Relaxed structures: Fe3Co2Ni7

In Fe3Co2Ni7, one Ni atom in 14 (site 3 of 4) was replaced by Zn or Ag. All runs used one cell of 24 atoms, in which the atoms and the lattice relaxed.

Fe3Co2Ni7 (Pm), spin-polarized, relaxed in PBEsol:
{"group": "Pm", "cell": {"a": 4.943, "b": 3.469, "c": 7.806, "beta": 108.38}, "sites": [["Co", "1b", 0.1651, 0.5, 0.1664], ["Co", "1b", 0.9987, 0.5, 0.8336], ["Fe", "1a", 0.0031, 0, 0.3311], ["Fe", "1a", 0.3254, 0, 0], ["Fe", "1a", 0.672, 0, 0.6689], ["Ni", "1a", 0.169, 0, 0.6664], ["Ni", "1a", 0.5025, 0, 0.3336], ["Ni", "1a", 0.8269, 0, 0], ["Ni", "1b", 0.337, 0.5, 0.4993], ["Ni", "1b", 0.4976, 0.5, 0.8327], ["Ni", "1b", 0.665, 0.5, 0.1673], ["Ni", "1b", 0.8377, 0.5, 0.5007]]}

Zn substituting for Ni (site 3 of 4) in Fe3Co2Ni7 (Pm), 1 in 14, spin-polarized, relaxed in PBEsol:
24
Lattice="3.4864 -0.027 4.9499 -3.4864 -0.027 4.9499 0 -7.4374 2.5154" pbc="T T T"
Fe 0 -4.975 1.699
Ni -0.014 -2.495 1.678
Fe -0.039 -7.427 4.098
Ni -0.006 -4.969 4.165
Fe -0.035 -2.497 4.186
Co -1.743 -1.261 5.339
Ni -1.743 -6.201 5.386
Ni 1.743 -6.189 5.376
Ni -1.743 -3.736 5.423
Ni 1.743 -3.738 5.401
Co 1.743 -1.281 5.373
Ni -0.019 -7.45 6.607
Fe 0 -5.002 6.649
Ni 0.014 -2.522 6.627
Co 1.743 -6.239 7.849
Zn -1.743 -1.275 7.829
Ni 1.743 -1.289 7.829
Co -1.743 -6.232 7.868
Ni -1.743 -3.774 7.895
Ni 1.743 -3.767 7.882
Fe 0.039 -7.454 9.048
Ni 0.006 -4.996 9.115
Fe 0.035 -2.524 9.136
Ni 0.019 -7.477 11.557

Ag substituting for Ni (site 3 of 4) in Fe3Co2Ni7 (Pm), 1 in 14, spin-polarized, relaxed in PBEsol:
24
Lattice="3.5015 -0.0167 4.9846 -3.5015 -0.0167 4.9846 0 -7.4739 2.5174" pbc="T T T"
Fe -0.001 -4.999 1.701
Ni -0.041 -2.531 1.659
Fe -0.065 -7.44 4.104
Ni -0.014 -4.988 4.184
Fe -0.061 -2.522 4.217
Co -1.751 -1.269 5.345
Ni -1.751 -6.218 5.417
Ni 1.751 -6.172 5.408
Ni 1.751 -3.743 5.41
Co 1.751 -1.261 5.441
Ni -1.751 -3.757 5.459
Ni 0.041 -2.547 6.643
Ni -0.043 -7.455 6.662
Fe 0.001 -5.016 6.685
Co -1.751 -6.256 7.927
Co 1.751 -6.243 7.887
Ni -1.751 -3.822 7.931
Ni 1.751 -3.777 7.924
Ag -1.751 -1.27 7.881
Ni 1.751 -1.278 7.884
Fe 0.065 -7.457 9.089
Ni 0.014 -5.005 9.168
Fe 0.061 -2.538 9.202
Ni 0.043 -7.472 11.646
